Computed properties of Sc6GaAl (P-6m2)

Sc6GaAl was derived from Zr6GaAl (P-6m2) by replacing Zr by Sc.

Method
We optimised the atoms and lattice with plane-wave r2SCAN in VASP, keeping the symmetry. For comparison we relaxed it with PBEsol (VASP) and the machine-learned potential MACE-MPA-0.

Computing times, on virtual CPUs of a shared Intel Xeon server
Method | k-points | One run
r2SCAN (VASP) | 8×8×8 | 3.5 min on 2 CPUs
PBEsol (VASP) | 8×8×8 | 2.8 min on 1 CPU
v2-sregTM (VASP) | 8×8×8 | 3 min on 2 CPUs
MACE-MPA-0 | n/a | under 1 s on 1 CPU
One run is the wall time to compute the 8-atom cell from scratch, at fixed geometry with those k-points, plus any analysis of its bands, orbitals and charges, which differs between methods.

The density of states is a broadened average over interpolated bands, and can be 20% or more from the value at the Fermi level itself.

Structure
Hexagonal, P-6m2 (No. 187), with a = 6.283 Å, c = 5.011 Å
Al 1b (0, 0, 1/2)
Ga 1e (2/3, 1/3, 0)
Sc 3j (0.1611, 0.3222, 0), 3k (0.5055, 0.0110, 1/2)

Properties
Property | r2SCAN | PBEsol | MACE-MPA-0
Formation energy (eV/atom) | −0.329 | −0.313 | −0.305
Volume per atom (Å³) | 21.41 | 20.62 | 21.36
Bulk modulus (GPa) | n/a | n/a | 59
Density of states at E_F (states/eV per atom) | 1.53 | 1.57 | n/a

It has no band gap in r2SCAN, and the states at the Fermi level are mainly Sc d.

Stability
At 0 K, MACE-MPA-0 finds no imaginary vibration in a supercell of 64 atoms.